Relaxed structures: CdZn2O3

The amount of N in CdZn2O3 was varied, by putting it in place of one O atom (site 4 of 6) in cells of 48, 24 and 12 atoms. In each cell the atoms and the lattice relaxed.

CdZn2O3 (Pm), relaxed in PBEsol+D3(BJ) (VASP):
{"group": "Pm", "cell": {"a": 5.755, "b": 3.296, "c": 8.179, "beta": 90.45}, "sites": [["Cd", "1b", 0.4892, 0.5, 0.009], ["Cd", "1b", 0.8489, 0.5, 0.3333], ["O", "1a", 0.0364, 0, 0.2244], ["O", "1a", 0.3283, 0, 0.5893], ["O", "1a", 0.6823, 0, 0.9055], ["O", "1b", 0.1446, 0.5, 0.9025], ["O", "1b", 0.4818, 0.5, 0.274], ["O", "1b", 0.8295, 0.5, 0.5983], ["Zn", "1a", 0.0017, 0, 0.9846], ["Zn", "1a", 0.3323, 0, 0.3472], ["Zn", "1a", 0.6619, 0, 0.6671], ["Zn", "1b", 0.1631, 0.5, 0.6648]]}

CdZn2O3 (Pm), relaxed in r2SCAN+D4 (our DFT code):
{"group": "Pm", "cell": {"a": 5.768, "b": 3.305, "c": 8.194, "beta": 90.31}, "sites": [["Cd", "1b", 0.4882, 0.5, 0.0086], ["Cd", "1b", 0.8491, 0.5, 0.3329], ["O", "1a", 0.0369, 0, 0.2246], ["O", "1a", 0.3284, 0, 0.5892], ["O", "1a", 0.6819, 0, 0.906], ["O", "1b", 0.1443, 0.5, 0.9026], ["O", "1b", 0.4825, 0.5, 0.2739], ["O", "1b", 0.8297, 0.5, 0.5979], ["Zn", "1a", 0.001, 0, 0.9845], ["Zn", "1a", 0.3329, 0, 0.347], ["Zn", "1a", 0.6624, 0, 0.6677], ["Zn", "1b", 0.1628, 0.5, 0.665]]}

N substituting for O (site 4 of 6) in CdZn2O3 (Pm), 4.17% N, spin-polarized, relaxed in r2SCAN (our DFT code):
48
Lattice="-5.8094 6.5904 0.022 -5.8094 -6.5904 0.022 5.7784 0 8.2167" pbc="T T T"
Zn -5.806 -3.329 0.144
Zn -0.012 0 0.123
Zn -5.806 3.329 0.144
Zn -5.795 0 0.154
O -6.692 -4.944 0.828
O -3.95 -3.386 0.779
O -6.612 -1.664 0.83
N -9.816 0 0.839
O -3.954 0 0.79
O -6.612 1.664 0.83
O -3.95 3.386 0.779
O -6.692 4.944 0.828
Zn -3.857 -3.313 2.75
Zn -3.857 3.313 2.75
Zn -0.956 -1.651 2.76
Zn -6.759 -1.641 2.785
Zn -9.677 0 2.778
Zn -3.851 0 2.751
Zn -6.759 1.641 2.785
Zn -0.956 1.651 2.76
O -4.825 -1.655 3.321
O -4.825 1.655 3.321
O -4.85 -4.938 3.359
O -1.925 -3.304 3.39
O -7.724 0 3.435
O -1.922 0 3.388
O -1.925 3.304 3.39
O -4.85 4.938 3.359
Zn -1.951 -3.312 5.381
Zn -7.775 0 5.422
Zn -1.95 0 5.37
Zn -1.951 3.312 5.381
Cd 0.846 -1.651 5.508
Cd -4.943 -1.636 5.507
Cd -4.943 1.636 5.507
Cd 0.846 1.651 5.508
O -2.847 -4.941 6.01
O -2.821 -1.655 5.974
O -2.821 1.655 5.974
O -2.847 4.941 6.01
O -0.243 -3.313 6.389
O -6.065 0 6.398
O -0.254 0 6.401
O -0.243 3.313 6.389
Cd -2.807 -1.583 8.15
Cd -2.807 1.583 8.15
Cd 2.914 -1.68 8.165
Cd 2.914 1.68 8.165

N substituting for O (site 4 of 6) in CdZn2O3 (Pm), 4.17% N, spin-polarized, relaxed in PBEsol (our DFT code):
48
Lattice="-5.7969 6.5802 0.0303 -5.7969 -6.5802 0.0303 5.7541 0 8.1861" pbc="T T T"
Zn -5.808 -3.318 0.145
Zn 0.002 0 0.122
Zn -5.808 3.318 0.145
Zn -5.801 0 0.154
O -6.681 -4.94 0.83
O -3.954 -3.359 0.785
O -6.618 -1.662 0.831
N -9.79 0 0.842
O -3.959 0 0.794
O -6.618 1.662 0.831
O -3.954 3.359 0.785
O -6.681 4.94 0.83
Zn -3.856 -3.304 2.754
Zn -6.755 -1.638 2.787
Zn -0.96 -1.647 2.755
Zn -9.663 0 2.766
Zn -3.849 0 2.754
Zn -6.755 1.638 2.787
Zn -0.96 1.647 2.755
Zn -3.856 3.304 2.754
O -4.823 -1.651 3.32
O -4.823 1.651 3.32
O -4.842 -4.932 3.353
O -1.927 -3.297 3.383
O -7.716 0 3.433
O -1.926 0 3.385
O -1.927 3.297 3.383
O -4.842 4.932 3.353
Zn -1.943 -3.306 5.374
Zn -7.755 0 5.417
Zn -1.946 0 5.37
Zn -1.943 3.306 5.374
Cd -4.923 -1.63 5.5
Cd 0.851 -1.649 5.487
Cd -4.923 1.63 5.5
Cd 0.851 1.649 5.487
O -2.836 -4.934 6.002
O -2.81 -1.656 5.978
O -2.81 1.656 5.978
O -2.836 4.934 6.002
O -0.231 -3.309 6.363
O -6.045 0 6.386
O -0.241 0 6.374
O -0.231 3.309 6.363
Cd 2.888 -1.669 8.139
Cd 2.888 1.669 8.139
Cd -2.853 -1.576 8.151
Cd -2.853 1.576 8.151

N substituting for O (site 4 of 6) in CdZn2O3 (Pm), 4.17% N, spin-polarized, relaxed in r2SCAN+D4 (our DFT code):
48
Lattice="-5.7896 6.5692 0.0195 -5.7896 -6.5692 0.0195 5.762 0 8.1973" pbc="T T T"
Zn -5.782 -3.319 0.144
Zn -0.007 0 0.125
Zn -5.782 3.319 0.144
Zn -5.771 0 0.155
O -6.668 -4.93 0.825
O -3.932 -3.376 0.775
O -6.586 -1.66 0.828
N -9.776 0 0.831
O -3.935 0 0.787
O -6.586 1.66 0.828
O -3.932 3.376 0.775
O -6.668 4.93 0.825
Zn -3.84 -3.303 2.741
Zn -3.833 0 2.743
Zn -3.84 3.303 2.741
Zn -6.733 -1.636 2.776
Zn -0.95 -1.646 2.753
Zn -9.64 0 2.765
Zn -6.733 1.636 2.776
Zn -0.95 1.646 2.753
O -4.83 -4.923 3.349
O -4.805 -1.65 3.311
O -4.805 1.65 3.311
O -4.83 4.923 3.349
O -1.915 -3.293 3.379
O -7.695 0 3.422
O -1.913 0 3.377
O -1.915 3.293 3.379
Zn -1.946 -3.303 5.363
Zn -7.751 0 5.402
Zn -1.945 0 5.353
Zn -1.946 3.303 5.363
Cd -4.93 -1.631 5.491
Cd 0.837 -1.646 5.494
Cd -4.93 1.631 5.491
Cd 0.837 1.646 5.494
O -2.841 -4.926 5.989
O -2.814 -1.651 5.953
O -2.814 1.651 5.953
O -2.841 4.926 5.989
O -0.247 -3.302 6.377
O -6.049 0 6.383
O -0.259 0 6.39
O -0.247 3.302 6.377
Cd 2.911 -1.676 8.141
Cd -2.788 -1.577 8.122
Cd -2.788 1.577 8.122
Cd 2.911 1.676 8.141

N substituting for O (site 4 of 6) in CdZn2O3 (Pm), 4.17% N, spin-polarized, relaxed in HSE06 (our DFT code):
48
Lattice="-5.8304 6.6226 0.0177 -5.8304 -6.6226 0.0177 5.8054 0 8.2339" pbc="T T T"
Zn -5.827 -3.345 0.127
Zn -5.814 0 0.135
Zn -0.036 0 0.105
Zn -5.827 3.345 0.127
O -6.725 -4.963 0.814
O -3.963 -3.405 0.768
O -6.644 -1.668 0.814
N -9.866 0 0.833
O -3.967 0 0.779
O -6.644 1.668 0.814
O -3.963 3.405 0.768
O -6.725 4.963 0.814
Zn -3.876 -3.331 2.749
Zn -3.876 3.331 2.749
Zn -6.785 -1.65 2.78
Zn -0.962 -1.66 2.76
Zn -3.871 0 2.75
Zn 1.94 0 2.756
Zn -6.785 1.65 2.78
Zn -0.962 1.66 2.76
O -4.845 -1.663 3.328
O -4.845 1.663 3.328
O -4.873 -4.96 3.368
O -1.935 -3.322 3.399
O -7.754 0 3.438
O -1.932 0 3.394
O -1.935 3.322 3.399
O -4.873 4.96 3.368
Zn -1.952 -3.328 5.402
Zn -7.796 0 5.437
Zn -1.948 0 5.387
Zn -1.952 3.328 5.402
Cd 0.872 -1.661 5.518
Cd -4.941 -1.647 5.51
Cd -4.941 1.647 5.51
Cd 0.872 1.661 5.518
O -2.85 -4.965 6.039
O -2.826 -1.66 6.001
O -2.826 1.66 6.001
O -2.85 4.965 6.039
O -0.215 -3.327 6.376
O -6.056 0 6.375
O -0.224 0 6.386
O -0.215 3.327 6.376
Cd 2.922 -1.69 8.199
Cd -2.813 -1.593 8.172
Cd -2.813 1.593 8.172
Cd 2.922 1.69 8.199

N substituting for O (site 4 of 6) in CdZn2O3 (Pm), 8.33% N, spin-polarized, relaxed in r2SCAN (our DFT code):
24
Lattice="0 -6.5653 0 -5.8193 -3.2827 0.0145 0.0205 3.2827 -8.2628" pbc="T T T"
Zn -5.779 -6.565 -8.114
Zn -5.777 -3.283 -8.128
O -3.912 -3.283 -7.501
O -0.818 -1.634 -7.449
N -3.972 0 -7.444
O -0.818 1.634 -7.449
Zn -3.832 -3.283 -5.516
Zn -0.925 -1.635 -5.493
Zn -3.843 0 -5.505
Zn -0.925 1.635 -5.493
O -4.823 -4.911 -4.907
O -1.901 -3.283 -4.869
O -4.823 -1.655 -4.907
O -1.897 0 -4.847
Zn -1.933 -3.283 -2.878
Zn -1.946 0 -2.872
Cd -4.949 -8.222 -2.729
Cd -4.949 -4.909 -2.729
O -2.828 -4.921 -2.266
O -2.828 -1.644 -2.266
O -0.229 -3.283 -1.852
O -0.261 0 -1.841
Cd -2.799 -4.89 -0.094
Cd -2.799 -1.676 -0.094

N substituting for O (site 4 of 6) in CdZn2O3 (Pm), 8.33% N, spin-polarized, relaxed in PBEsol (our DFT code):
24
Lattice="0 -6.5785 0 -5.7851 -3.2893 0.0281 0.0397 3.2893 -8.234" pbc="T T T"
Zn -5.733 -6.579 -8.091
Zn 0.032 0 -8.116
O -3.898 -3.289 -7.451
O -0.813 -1.649 -7.435
N -3.933 0 -7.423
O -0.813 1.649 -7.435
Zn -3.807 -3.289 -5.475
Zn -0.914 -1.642 -5.474
Zn -3.812 0 -5.501
Zn -0.914 1.642 -5.474
O -4.784 -4.926 -4.88
O -4.784 -1.653 -4.88
O -1.879 -3.289 -4.841
O -1.876 0 -4.835
Zn -1.904 0 -2.857
Zn -1.898 -3.289 -2.848
Cd -4.883 -8.232 -2.711
Cd -4.883 -4.925 -2.711
O -2.77 -4.938 -2.235
O -2.77 -1.641 -2.235
O -0.187 -3.289 -1.851
O -0.211 0 -1.853
Cd -2.843 -4.892 -0.062
Cd -2.843 -1.686 -0.062

N substituting for O (site 4 of 6) in CdZn2O3 (Pm), 8.33% N, spin-polarized, relaxed in r2SCAN+D4 (our DFT code):
24
Lattice="0 -6.5433 0 -5.7988 -3.2717 0.0115 0.0162 3.2717 -8.2412" pbc="T T T"
Zn -5.756 -6.543 -8.093
Zn -5.756 -3.272 -8.107
O -3.896 -3.272 -7.483
O -0.815 -1.629 -7.428
N -3.953 0 -7.429
O -0.815 1.629 -7.428
Zn -3.819 -3.272 -5.504
Zn -0.923 -1.629 -5.478
Zn -3.829 0 -5.494
Zn -0.923 1.629 -5.478
O -4.807 -4.895 -4.896
O -1.896 -3.272 -4.858
O -4.807 -1.649 -4.896
O -1.892 0 -4.836
Zn -1.932 -3.272 -2.875
Zn -1.946 0 -2.868
Cd -4.942 -8.194 -2.724
Cd -4.942 -4.892 -2.724
O -2.827 -4.905 -2.265
O -2.827 -1.639 -2.265
O -0.238 -3.272 -1.842
O -0.272 0 -1.83
Cd -2.782 -4.874 -0.1
Cd -2.782 -1.67 -0.1

N substituting for O (site 4 of 6) in CdZn2O3 (Pm), 8.33% N, spin-polarized, relaxed in HSE06 (our DFT code):
24
Lattice="0 -6.5893 0 -5.8535 -3.2946 0.0184 0.0261 3.2946 -8.2771" pbc="T T T"
Zn -5.802 -3.295 -8.153
Zn 0.013 -3.295 -8.159
O -3.923 -3.295 -7.524
O -0.831 -1.63 -7.472
O -0.831 1.63 -7.472
N -4.018 0 -7.45
Zn -3.855 -3.295 -5.526
Zn -0.931 -1.638 -5.506
Zn -3.872 0 -5.49
Zn -0.931 1.638 -5.506
O -4.855 -4.923 -4.907
O -1.911 -3.295 -4.874
O -4.855 -1.666 -4.907
O -1.912 0 -4.847
Zn -1.934 -3.295 -2.872
Zn -1.95 0 -2.861
Cd -4.954 -8.252 -2.732
Cd -4.954 -4.927 -2.732
O -2.839 -4.936 -2.247
O -2.839 -1.653 -2.247
O -0.198 -3.295 -1.883
O -0.233 0 -1.875
Cd -2.818 -4.904 -0.079
Cd -2.818 -1.686 -0.079

N substituting for O (site 4 of 6) in CdZn2O3 (Pm), 16.7% N, relaxed in r2SCAN (our DFT code):
12
Lattice="0 -3.2603 0 5.8426 0 -0.0572 -0.0811 0 8.2572" pbc="T T T"
Zn 0.014 0 0.123
O 4.974 -1.63 0.742
N 1.847 0 0.752
Zn 4.873 -1.63 2.71
Zn 1.942 0 2.704
O 0.952 -1.63 3.343
O 3.893 0 3.36
Zn 3.857 0 5.345
Cd 0.849 -1.63 5.519
O 2.971 -1.63 5.969
O 5.556 0 6.345
Cd 2.882 -1.63 8.159

N substituting for O (site 4 of 6) in CdZn2O3 (Pm), 16.7% N, relaxed in PBEsol (our DFT code):
12
Lattice="0 -3.2557 0 5.8271 0 -0.0596 -0.0846 0 8.2316" pbc="T T T"
Zn 0.013 0 0.121
O 4.953 -1.628 0.733
N 1.84 0 0.747
Zn 4.855 -1.628 2.7
Zn 1.933 0 2.689
O 0.948 -1.628 3.33
O 3.878 0 3.348
Zn 3.85 0 5.332
Cd 0.855 -1.628 5.498
O 2.968 -1.628 5.959
O 5.552 0 6.317
Cd 2.854 -1.628 8.143

N substituting for O (site 4 of 6) in CdZn2O3 (Pm), 16.7% N, relaxed in PBEsol+D3(BJ) (VASP):
12
Lattice="0 -3.2382 0 5.8081 0 -0.0641 -0.0908 0 8.2155" pbc="T T T"
Zn 0.02 0 0.129
O 4.941 -1.619 0.733
N 1.84 0 0.749
Zn 4.841 -1.619 2.692
Zn 1.932 0 2.683
O 0.946 -1.619 3.322
O 3.865 0 3.336
Zn 3.828 0 5.309
Cd 0.832 -1.619 5.487
O 2.944 -1.619 5.934
O 5.511 0 6.315
Cd 2.848 -1.619 8.111

N substituting for O (site 4 of 6) in CdZn2O3 (Pm), 16.7% N, relaxed in r2SCAN+D4 (our DFT code):
12
Lattice="0 -3.2483 0 5.8262 0 -0.06 -0.0851 0 8.2327" pbc="T T T"
Zn 0.017 0 0.126
O 4.961 -1.624 0.738
N 1.846 0 0.748
Zn 4.859 -1.624 2.7
Zn 1.937 0 2.694
O 0.949 -1.624 3.333
O 3.881 0 3.346
Zn 3.841 0 5.325
Cd 0.838 -1.624 5.503
O 2.956 -1.624 5.946
O 5.532 0 6.328
Cd 2.872 -1.624 8.131

N substituting for O (site 4 of 6) in CdZn2O3 (Pm), 16.7% N, relaxed in HSE06 (our DFT code):
12
Lattice="0 -3.2652 0 5.863 0 -0.0526 -0.0744 0 8.3046" pbc="T T T"
Zn 5.86 0 0.043
O 4.978 -1.633 0.743
N 1.845 0 0.765
Zn 4.89 -1.633 2.729
Zn 1.95 0 2.74
O 0.95 -1.633 3.369
O 3.909 0 3.389
Zn 3.883 0 5.386
Cd 0.875 -1.633 5.543
O 2.989 -1.633 6.03
O 5.605 0 6.361
Cd 2.898 -1.633 8.209
